Relaxed structures from a DFT study of interstitial Si in Al2O3 (R-3c)

They can include metastable forms, forms that only their symmetry keeps from distorting, and reference structures, such as a clean host or a free molecule. Many lattices were held, and may come from another functional.

A supercell with the defect (32 Al, 48 O and 1 Si atoms, charge +4), relaxed in r2SCAN:
81
Lattice="-4.7539 -8.2341 0 -9.5079 0 0 -4.7539 -2.7447 -8.6536" pbc="T T T"
Al -9.498 -8.256 -8.429
Al -11.908 -4.115 -8.428
Al -7.118 -4.097 -8.429
Al -14.262 -8.233 -8.228
O -8.729 -6.751 -7.654
O -10.992 -5.532 -7.654
O -8.803 -4.182 -7.653
O -8.576 -9.605 -7.571
O -13.537 -4.238 -7.571
O -6.411 -2.623 -7.571
O -13.304 -9.584 -7.532
O -15.91 -8.388 -7.531
O -11.119 -8.312 -7.53
O -13.572 -6.728 -7.532
O -6.257 -5.472 -7.531
O -11.148 -2.68 -7.531
Al -11.938 -6.855 -6.774
Al -7.111 -6.911 -6.774
Al -9.475 -2.701 -6.775
Al -4.754 -2.745 -6.758
Al -9.508 -5.489 -6.65
Al -16.649 -9.619 -6.244
Al -11.869 -9.609 -6.244
Al -14.268 -5.474 -6.244
O -14.99 -9.762 -5.405
O -10.244 -9.74 -5.405
O -12.576 -8.103 -5.405
O -7.86 -8.084 -5.392
O -15.22 -6.84 -5.405
O -12.578 -5.622 -5.392
O -5.46 -4.004 -5.405
O -8.086 -2.765 -5.392
O -12.819 -2.727 -5.404
O -10.248 -6.738 -5.346
O -8.057 -5.507 -5.347
O -10.219 -4.228 -5.347
Al -9.493 -8.331 -4.588
Al -14.262 -8.234 -4.572
Al -11.976 -4.083 -4.587
Al -7.055 -4.055 -4.587
Si -9.508 -5.489 -4.327
Al -11.961 -6.923 -4.066
Al -7.04 -6.896 -4.066
Al -4.754 -2.745 -4.081
Al -9.523 -2.648 -4.066
O -10.93 -8.214 -3.262
O -8.797 -6.751 -3.307
O -10.959 -5.472 -3.307
O -6.437 -5.357 -3.261
O -8.768 -4.241 -3.308
O -11.156 -2.895 -3.261
O -6.197 -8.252 -3.249
O -13.556 -6.975 -3.249
O -3.796 -4.139 -3.248
O -6.44 -2.876 -3.248
O -8.772 -1.239 -3.249
O -4.026 -1.217 -3.248
Al -4.748 -5.504 -2.41
Al -7.147 -1.37 -2.41
Al -2.367 -1.36 -2.41
Al -9.508 -5.49 -2.004
Al -9.541 -8.278 -1.879
Al -14.262 -8.234 -1.895
Al -11.905 -4.068 -1.879
Al -7.078 -4.124 -1.879
O -12.605 -8.356 -1.082
O -7.868 -8.298 -1.123
O -5.479 -6.74 -1.083
O -12.759 -5.506 -1.123
O -5.444 -4.251 -1.122
O -7.897 -2.667 -1.124
O -3.106 -2.591 -1.122
O -10.44 -1.374 -1.082
O -5.712 -1.395 -1.121
O -10.213 -6.797 -1
O -8.024 -5.447 -1
O -10.287 -4.228 -0.999
Al -4.754 -2.745 -0.425
Al -11.898 -6.882 -0.225
Al -7.108 -6.864 -0.225
Al -9.518 -2.723 -0.225

A supercell with the defect (64 Al, 96 O and 1 Si atoms, charge +4), relaxed in r2SCAN:
161
Lattice="9.5079 -5.4894 -4.3268 0 10.9788 -4.3268 9.5079 5.4894 4.3268" pbc="T T T"
O 10.219 3.999 -7.577
O 7.846 5.606 -7.562
Al 9.502 5.494 -6.746
Al 9.513 2.755 -6.265
Al 7.141 6.883 -6.253
Al 11.856 6.858 -6.244
O 8.795 -1.475 -5.412
O 11.132 0.146 -5.408
O 8.541 1.409 -5.41
O 11.148 2.642 -5.413
O 8.78 4.229 -5.418
O 13.528 4.224 -5.405
O 6.166 5.476 -5.401
O 10.953 5.493 -5.402
O 8.763 6.742 -5.399
O 13.527 6.733 -5.441
O 6.387 8.354 -5.412
O 11.138 8.351 -5.41
O 3.815 9.568 -5.408
Al 14.262 8.234 -4.778
Al 9.513 0 -4.556
Al 11.877 4.118 -4.579
Al 7.2 4.193 -4.581
Al 4.751 8.239 -4.556
Al 9.489 8.241 -4.575
Si 4.754 2.745 -4.327
Al 9.504 -2.738 -4.075
Al 7.231 1.35 -4.073
Al 11.881 1.392 -4.079
Al 9.51 5.494 -4.098
Al 14.268 5.463 -4.113
Al 4.723 5.588 -4.073
Al 2.361 9.593 -4.079
Al 7.126 9.6 -4.075
Al 11.859 9.614 -4.113
Al 16.658 9.625 -4.113
O 10.233 -1.25 -3.252
O 10.22 1.271 -3.255
O 5.475 1.489 -3.313
O 3.306 2.748 -3.313
O 7.825 2.887 -3.253
O 12.615 2.874 -3.25
O 5.48 3.997 -3.313
O 3.095 5.333 -3.253
O 15.038 6.966 -3.315
O 3.297 8.216 -3.255
O 12.775 8.196 -3.314
O 5.474 9.488 -3.252
O 14.972 9.54 -3.314
O 10.443 12.34 -3.25
O 10.422 -4.114 -3.249
O 12.594 -2.859 -3.213
O 7.862 -2.844 -3.241
O 5.491 -1.203 -3.244
O 8.052 0 -3.236
O 12.801 0.019 -3.244
O 10.428 4.135 -3.242
O 15.193 4.125 -3.235
O 7.804 5.357 -3.244
O 12.637 5.412 -3.22
O 5.482 6.974 -3.236
O 10.194 6.97 -3.246
O 8.04 8.231 -3.241
O 17.518 8.238 -3.22
O 10.237 9.482 -3.235
O 3.091 11.076 -3.244
O 7.86 11.083 -3.249
O 12.63 11.052 -3.22
O 5.687 12.337 -3.213
Al 16.682 6.794 -2.472
Al 11.804 6.859 -2.472
Al 14.299 11.05 -2.472
Al 7.142 -1.371 -2.389
Al 11.867 -1.35 -2.41
Al 9.531 2.746 -2.4
Al 14.269 2.747 -2.419
Al 2.364 6.881 -2.4
Al 7.124 6.871 -2.389
Al 4.743 10.952 -2.41
Al 9.506 10.972 -2.419
Al 14.262 8.234 -2.326
Al 4.754 2.745 -2.001
Al 4.716 -0.071 -1.855
Al 9.509 0.007 -1.908
Al 14.272 0.026 -1.918
Al 7.211 4.12 -1.855
Al 11.891 4.107 -1.938
Al 16.652 4.098 -1.927
Al 2.334 4.185 -1.855
Al 4.747 8.232 -1.908
Al 9.484 8.232 -1.927
Al 7.148 12.328 -1.918
Al 11.873 12.35 -1.938
O 8.572 -1.361 -1.077
O 13.328 -1.358 -1.114
O 6.385 -0.073 -1.107
O 11.155 -0.104 -1.078
O 15.924 -0.097 -1.083
O 8.778 1.497 -1.092
O 13.541 1.491 -1.075
O 1.497 2.741 -1.107
O 10.976 2.748 -1.086
O 15.719 2.763 -1.072
O 8.822 4.009 -1.081
O 13.534 4.005 -1.091
O 6.378 5.567 -1.107
O 11.211 5.622 -1.083
O 15.92 5.646 -1.075
O 8.587 6.844 -1.086
O 3.822 6.854 -1.092
O 6.4 8.105 -1.077
O 11.191 8.092 -1.075
O 8.795 9.708 -1.072
O 6.215 10.96 -1.083
O 10.963 10.979 -1.091
O 8.782 12.229 -1.075
O 13.524 12.182 -1.083
O 6.421 13.838 -1.114
O 11.153 13.823 -1.086
O 8.593 15.093 -1.078
O 4.043 1.439 -1.013
O 6.24 2.783 -1.013
O 3.978 4.013 -1.013
O 13.535 6.982 -1.014
O 15.709 8.231 -1.014
O 13.54 9.49 -1.014
Al 11.889 1.379 -0.252
Al 14.293 5.391 -0.254
Al 11.784 9.629 -0.254
Al 9.511 13.716 -0.252
Al 2.357 1.354 -0.214
Al 7.157 1.365 -0.214
Al 16.654 1.385 -0.248
Al 4.747 5.516 -0.214
Al 9.505 5.485 -0.229
Al 7.134 9.587 -0.248
Al 9.527 2.738 0.248
Al 14.264 2.74 0.229
Al 9.502 10.979 0.229
Al 11.815 6.786 0.254
Al 7.138 6.861 0.251
Al 4.754 2.745 0.451
O 15.201 1.411 1.08
O 7.878 2.628 1.083
O 12.628 2.625 1.085
O 5.488 4.246 1.114
O 10.252 4.237 1.072
O 8.062 5.486 1.074
O 12.85 5.503 1.074
O 10.235 6.75 1.09
O 5.487 6.755 1.077
O 7.867 8.337 1.086
O 10.474 9.57 1.083
O 7.883 10.833 1.08
O 10.22 12.454 1.085
Al 7.159 4.121 1.917
Al 11.874 4.096 1.926
Al 9.503 8.224 1.938
Al 9.513 5.484 2.418
O 11.169 5.373 3.235
O 8.796 6.98 3.25

A supercell with the defect (32 Al, 48 O and 1 Si atoms, charge +4), relaxed in HSE06:
81
Lattice="-4.7509 -8.2288 0 -9.5018 0 0 -4.7509 -2.7429 -8.6486" pbc="T T T"
Al -9.493 -8.25 -8.423
Al -11.901 -4.112 -8.423
Al -7.113 -4.095 -8.423
Al -14.253 -8.228 -8.221
O -8.724 -6.746 -7.651
O -10.985 -5.529 -7.651
O -8.799 -4.179 -7.65
O -8.57 -9.598 -7.567
O -13.529 -4.236 -7.567
O -6.407 -2.621 -7.567
O -13.295 -9.577 -7.528
O -15.9 -8.383 -7.527
O -11.112 -8.306 -7.525
O -13.565 -6.724 -7.527
O -6.253 -5.469 -7.526
O -11.141 -2.679 -7.526
Al -11.932 -6.85 -6.772
Al -7.106 -6.907 -6.772
Al -9.469 -2.698 -6.773
Al -4.751 -2.743 -6.756
Al -9.503 -5.485 -6.647
Al -16.639 -9.613 -6.239
Al -11.862 -9.602 -6.239
Al -14.26 -5.471 -6.239
O -14.981 -9.756 -5.402
O -10.238 -9.733 -5.402
O -12.568 -8.097 -5.402
O -7.854 -8.078 -5.389
O -15.211 -6.835 -5.402
O -12.571 -5.619 -5.389
O -5.457 -4.001 -5.402
O -8.082 -2.762 -5.389
O -12.812 -2.726 -5.401
O -10.239 -6.732 -5.341
O -8.055 -5.502 -5.342
O -10.213 -4.228 -5.342
Al -9.487 -8.324 -4.586
Al -14.254 -8.229 -4.57
Al -11.968 -4.082 -4.586
Al -7.053 -4.052 -4.586
Si -9.502 -5.486 -4.325
Al -11.952 -6.919 -4.063
Al -7.037 -6.89 -4.063
Al -4.751 -2.743 -4.079
Al -9.518 -2.647 -4.063
O -10.923 -8.209 -3.26
O -8.792 -6.743 -3.308
O -10.95 -5.47 -3.307
O -6.434 -5.353 -3.26
O -8.766 -4.24 -3.308
O -11.15 -2.894 -3.26
O -6.193 -8.246 -3.248
O -13.548 -6.971 -3.247
O -3.794 -4.136 -3.247
O -6.436 -2.875 -3.247
O -8.767 -1.238 -3.247
O -4.024 -1.215 -3.247
Al -4.745 -5.501 -2.41
Al -7.143 -1.37 -2.41
Al -2.366 -1.359 -2.41
Al -9.502 -5.487 -2.002
Al -9.536 -8.273 -1.876
Al -14.253 -8.229 -1.893
Al -11.899 -4.064 -1.877
Al -7.073 -4.122 -1.877
O -12.597 -8.351 -1.082
O -7.864 -8.293 -1.123
O -5.475 -6.736 -1.082
O -12.751 -5.503 -1.123
O -5.44 -4.248 -1.122
O -7.893 -2.666 -1.124
O -3.105 -2.588 -1.123
O -10.434 -1.373 -1.082
O -5.71 -1.395 -1.122
O -10.206 -6.793 -0.999
O -8.019 -5.442 -0.999
O -10.281 -4.225 -0.998
Al -4.751 -2.744 -0.429
Al -11.892 -6.877 -0.226
Al -7.103 -6.86 -0.227
Al -9.512 -2.721 -0.226

A supercell with the defect (32 Al, 48 O and 1 Si atoms, charge +4), relaxed in PBEsol:
81
Lattice="-4.7727 -8.2666 0 -9.5455 0 0 -4.7727 -2.7555 -8.6721" pbc="T T T"
Al -9.536 -8.289 -8.446
Al -11.957 -4.131 -8.446
Al -7.146 -4.112 -8.446
Al -14.319 -8.266 -8.236
O -8.762 -6.776 -7.678
O -11.036 -5.557 -7.678
O -8.841 -4.197 -7.677
O -8.609 -9.642 -7.586
O -13.591 -4.256 -7.586
O -6.438 -2.632 -7.586
O -13.353 -9.623 -7.547
O -15.977 -8.423 -7.546
O -11.161 -8.347 -7.544
O -13.627 -6.751 -7.546
O -6.28 -5.491 -7.545
O -11.196 -2.691 -7.545
Al -11.983 -6.882 -6.791
Al -7.14 -6.935 -6.791
Al -4.773 -2.756 -6.775
Al -9.515 -2.714 -6.792
Al -9.547 -5.51 -6.67
Al -16.717 -9.655 -6.253
Al -11.917 -9.648 -6.253
Al -14.323 -5.496 -6.253
O -15.049 -9.803 -5.418
O -10.285 -9.782 -5.415
O -12.626 -8.134 -5.418
O -7.891 -8.112 -5.403
O -15.282 -6.867 -5.418
O -10.291 -6.765 -5.361
O -12.626 -5.646 -5.403
O -8.088 -5.531 -5.362
O -10.259 -4.242 -5.362
O -5.479 -4.018 -5.415
O -8.121 -2.777 -5.403
O -12.874 -2.736 -5.415
Al -9.532 -8.362 -4.601
Al -14.319 -8.267 -4.587
Al -12.022 -4.099 -4.601
Al -7.084 -4.073 -4.601
Si -9.546 -5.511 -4.336
Al -12.008 -6.949 -4.072
Al -7.07 -6.923 -4.072
Al -4.773 -2.755 -4.085
Al -9.56 -2.66 -4.072
O -6.219 -8.286 -3.258
O -10.971 -8.245 -3.27
O -13.613 -7.004 -3.257
O -8.833 -6.78 -3.311
O -11.004 -5.491 -3.31
O -6.466 -5.376 -3.27
O -8.801 -4.257 -3.312
O -3.81 -4.156 -3.255
O -11.201 -2.91 -3.27
O -6.467 -2.888 -3.255
O -8.807 -1.24 -3.257
O -4.043 -1.219 -3.255
Al -4.769 -5.527 -2.42
Al -7.175 -1.374 -2.42
Al -2.375 -1.367 -2.42
Al -9.546 -5.512 -2.003
Al -14.319 -8.266 -1.897
Al -9.577 -8.308 -1.881
Al -11.952 -4.087 -1.881
Al -7.109 -4.14 -1.881
O -12.654 -8.39 -1.086
O -7.896 -8.332 -1.128
O -5.501 -6.766 -1.087
O -12.812 -5.531 -1.128
O -5.466 -4.271 -1.126
O -7.931 -2.675 -1.129
O -3.115 -2.599 -1.127
O -10.483 -1.38 -1.086
O -5.739 -1.399 -1.126
O -10.251 -6.825 -0.996
O -8.056 -5.465 -0.995
O -10.33 -4.246 -0.994
Al -4.773 -2.757 -0.437
Al -11.946 -6.91 -0.227
Al -7.135 -6.891 -0.227
Al -9.557 -2.733 -0.227
